Computed properties of VNi5Co4 (P4/mmm)

VNi5Co4 was built from VFe5Co4 (P4/mmm; itself made from CoFe by substitution) by replacing Fe by Ni.

Structure relaxed by PBEsol in the program VASP. Relaxed separately: the machine-learned potential PET-OMat-S.

Computing times, on virtual CPUs of a shared server
Method | k-points | One run
PBEsol (VASP) | 11×11×2 | 3.1 min on 8 CPUs
PET-OMat-S | n/a | under 1 s on 1 CPU
One run is the wall time to compute the 10-atom cell from scratch, at fixed geometry with those k-points, plus any analysis of its bands, orbitals and charges, which differs between methods.

A machine-learned potential finds that this structure, once disturbed, distorts and gains at least 121 meV per atom. The density of states is a broadened average over interpolated bands, and can be 20% or more from the value at the Fermi level itself. The spins were started parallel, and another order may lie lower.

Tetragonal, P4/mmm (No. 123), with a = 2.943 Å, c = 12.427 Å
V 1d (1/2, 1/2, 1/2)
Ni 2g (0, 0, 0.1996), 1a (0, 0, 0), 2g (0, 0, 0.3994)
Co 2h (1/2, 1/2, 0.0985), 2h (1/2, 1/2, 0.2970)

At 0 K, PET-OMat-S finds it unstable against strain. In PBEsol it is unstable against its elements.

Property | Method and value
Formation energy (eV/atom) | PBEsol gives 0.083, PET-OMat-S gives 0.076
Spin moment per atom (μB) | PBEsol gives 0.80
Volume per atom (Å³) | PBEsol gives 10.76, PET-OMat-S gives 11.20
Density of states at E_F (states/eV per atom) | PBEsol gives 1.39

It has no band gap in PBEsol, and the states at the Fermi level are mainly Co d and Ni d.